Relaxed structures: CdZn6Se7

In CdZn6Se7, every Cd atom was replaced by Be or Hg. Each began in the structure of CdZn6Se7, and the atoms and the lattice relaxed within its symmetry.

CdZn6Se7 (R3m), relaxed in HSE06:
{"group": "R3m", "cell": {"a": 4.07, "c": 70.111}, "sites": [["Cd", "3a", 0, 0, 0.4279], ["Se", "3a", 0, 0, 0.1102], ["Se", "3a", 0, 0, 0.2501], ["Se", "3a", 0, 0, 0.3901], ["Se", "3a", 0, 0, 0.5367], ["Se", "3a", 0, 0, 0.6767], ["Se", "3a", 0, 0, 0.8234], ["Se", "3a", 0, 0, 0.9634], ["Zn", "3a", 0, 0, 0.1453], ["Zn", "3a", 0, 0, 0.2853], ["Zn", "3a", 0, 0, 0.5719], ["Zn", "3a", 0, 0, 0.7119], ["Zn", "3a", 0, 0, 0.8586], ["Zn", "3a", 0, 0, 0.9986]]}

CdZn6Se7 (R3m), relaxed in r2SCAN+SOC:
{"group": "R3m", "cell": {"a": 4.045, "c": 69.778}, "sites": [["Cd", "3a", 0, 0, 0.4277], ["Se", "3a", 0, 0, 0.1105], ["Se", "3a", 0, 0, 0.2501], ["Se", "3a", 0, 0, 0.3899], ["Se", "3a", 0, 0, 0.5368], ["Se", "3a", 0, 0, 0.6766], ["Se", "3a", 0, 0, 0.8235], ["Se", "3a", 0, 0, 0.9633], ["Zn", "3a", 0, 0, 0.1455], ["Zn", "3a", 0, 0, 0.2852], ["Zn", "3a", 0, 0, 0.5719], ["Zn", "3a", 0, 0, 0.7117], ["Zn", "3a", 0, 0, 0.8587], ["Zn", "3a", 0, 0, 0.9985]]}

BeZn6Se7 (R3m), relaxed in PBEsol:
{"group": "R3m", "cell": {"a": 3.935, "c": 67.581}, "sites": [["Be", "3a", 0, 0, 0.5716], ["Se", "3a", 0, 0, 0.0347], ["Se", "3a", 0, 0, 0.1802], ["Se", "3a", 0, 0, 0.3195], ["Se", "3a", 0, 0, 0.4651], ["Se", "3a", 0, 0, 0.6044], ["Se", "3a", 0, 0, 0.7499], ["Se", "3a", 0, 0, 0.8956], ["Zn", "3a", 0, 0, 0.1442], ["Zn", "3a", 0, 0, 0.2835], ["Zn", "3a", 0, 0, 0.4291], ["Zn", "3a", 0, 0, 0.7139], ["Zn", "3a", 0, 0, 0.8595], ["Zn", "3a", 0, 0, 0.9987]]}

BeZn6Se7 (R3m), relaxed in r2SCAN:
{"group": "R3m", "cell": {"a": 3.958, "c": 67.974}, "sites": [["Be", "3a", 0, 0, 0.5718], ["Se", "3a", 0, 0, 0.0347], ["Se", "3a", 0, 0, 0.1802], ["Se", "3a", 0, 0, 0.3196], ["Se", "3a", 0, 0, 0.465], ["Se", "3a", 0, 0, 0.6045], ["Se", "3a", 0, 0, 0.7499], ["Se", "3a", 0, 0, 0.8955], ["Zn", "3a", 0, 0, 0.1442], ["Zn", "3a", 0, 0, 0.2836], ["Zn", "3a", 0, 0, 0.429], ["Zn", "3a", 0, 0, 0.7139], ["Zn", "3a", 0, 0, 0.8594], ["Zn", "3a", 0, 0, 0.9987]]}

HgZn6Se7 (R3m), relaxed in PBEsol:
{"group": "R3m", "cell": {"a": 4.025, "c": 69.444}, "sites": [["Hg", "3a", 0, 0, 0.4272], ["Se", "3a", 0, 0, 0.1108], ["Se", "3a", 0, 0, 0.2501], ["Se", "3a", 0, 0, 0.3896], ["Se", "3a", 0, 0, 0.5369], ["Se", "3a", 0, 0, 0.6765], ["Se", "3a", 0, 0, 0.8237], ["Se", "3a", 0, 0, 0.9633], ["Zn", "3a", 0, 0, 0.1457], ["Zn", "3a", 0, 0, 0.2852], ["Zn", "3a", 0, 0, 0.572], ["Zn", "3a", 0, 0, 0.7117], ["Zn", "3a", 0, 0, 0.8588], ["Zn", "3a", 0, 0, 0.9984]]}

HgZn6Se7 (R3m), relaxed in r2SCAN:
{"group": "R3m", "cell": {"a": 4.048, "c": 69.91}, "sites": [["Hg", "3a", 0, 0, 0.4272], ["Se", "3a", 0, 0, 0.1109], ["Se", "3a", 0, 0, 0.2501], ["Se", "3a", 0, 0, 0.3895], ["Se", "3a", 0, 0, 0.537], ["Se", "3a", 0, 0, 0.6765], ["Se", "3a", 0, 0, 0.8238], ["Se", "3a", 0, 0, 0.9633], ["Zn", "3a", 0, 0, 0.1458], ["Zn", "3a", 0, 0, 0.2852], ["Zn", "3a", 0, 0, 0.572], ["Zn", "3a", 0, 0, 0.7116], ["Zn", "3a", 0, 0, 0.8589], ["Zn", "3a", 0, 0, 0.9983]]}

HgZn6Se7 (R3m), relaxed in r2SCAN+SOC:
{"group": "R3m", "cell": {"a": 4.047, "c": 69.839}, "sites": [["Hg", "3a", 0, 0, 0.4272], ["Se", "3a", 0, 0, 0.1107], ["Se", "3a", 0, 0, 0.2501], ["Se", "3a", 0, 0, 0.3897], ["Se", "3a", 0, 0, 0.5369], ["Se", "3a", 0, 0, 0.6766], ["Se", "3a", 0, 0, 0.8237], ["Se", "3a", 0, 0, 0.9633], ["Zn", "3a", 0, 0, 0.1457], ["Zn", "3a", 0, 0, 0.2852], ["Zn", "3a", 0, 0, 0.572], ["Zn", "3a", 0, 0, 0.7117], ["Zn", "3a", 0, 0, 0.8588], ["Zn", "3a", 0, 0, 0.9984]]}
